Computed properties of Ti2PdZn (I4/mmm)

The starting structure is a calculated one from the Open Quantum Materials Database.

The geometry is from PBEsol (420 eV cutoff) under symmetry constraints. Values from the hybrid HSE06 follow a separate relaxation.

Computing times, on virtual CPUs of a shared Intel Xeon server
Method | k-points | One run
PBEsol | 13×13×13 | 65 s on 1 CPU
r2SCAN | 13×13×13 | 73 s on 1 CPU
HSE06 | 11×11×11 | 56 s on 8 CPUs
PBEsol+DMFT (w2dynamics) | 16×16×16 | not given
One run is the wall time to compute the 4-atom cell from scratch, at fixed geometry with those k-points, plus any analysis of its bands, orbitals and charges, which differs between methods. DMFT's k-points and times are for primitive cells, which can have fewer atoms, and one run covers its bands and all the iterations of its loop.

The plasma energy is the unscreened one, from the bands' slopes on the Fermi surface, which was sampled on a fine grid of its own, and not on the k-mesh. It is not the plasmon's energy, which is shifted by transitions between bands. Among metals that have been measured, Drude fits to optical data mostly come within 10% of such values for simple and noble metals. They are up to about 40% lower for transition metals and their compounds, and lower still for strongly correlated ones. The mean over directions is a root mean square. The resistivity is only the part that phonons cause in a perfect, ordered crystal, by the Boltzmann equation with harmonic phonons and no thermal expansion. In tests, half of 74 compounds measured 1.1 to 2 times r2SCAN's value, or 1.2 to 2.1 times PBEsol's, in part from their defects. A quarter measured more, carbides often several times as much, and a few about a third less than was computed. The mean over directions is the inverse of the mean conductivity, and is near a polycrystal's value. HSE06 tends to make a metal's bands too wide and its moments too large, so a GGA is often nearer to measurement.

The crystal is tetragonal (I4/mmm). Its primitive cell in extended XYZ format, in Å:
4
Lattice="-1.9173 1.9173 4.0366 1.9173 -1.9173 4.0366 1.9173 1.9173 -4.0366" pbc="T T T"
Ti 0 1.917 2.018
Ti 1.917 0 2.018
Zn 0 0 4.037
Pd 0 0 0

Property | Method and value
Formation energy (eV/atom) | PBEsol gives −0.373, HSE06 gives −0.331
Volume per atom (Å³) | PBEsol gives 14.84, HSE06 gives 15.37
Resistivity from phonons at 300 K (mean over directions), in μΩ cm | PBEsol gives 23.6
Drude plasma energy (mean over directions), in eV | PBEsol gives 5.82

It has no band gap in PBEsol, and the states at the Fermi level are mainly Ti d. It has none in HSE06 either. Dynamical mean-field theory (PBEsol+DMFT in w2dynamics; U = 5.1 eV and J = 0.7 eV on Pd d; U = 3.7 eV and J = 0.57 eV on Ti d) describes the paramagnet at 600 K. Such results depend on U and J. The paramagnet is a Fermi liquid. It has a mass enhancement of 1.3 and no large unscreened d moment.

At 0 K, PBEsol finds no imaginary vibration in a supercell of 500 atoms.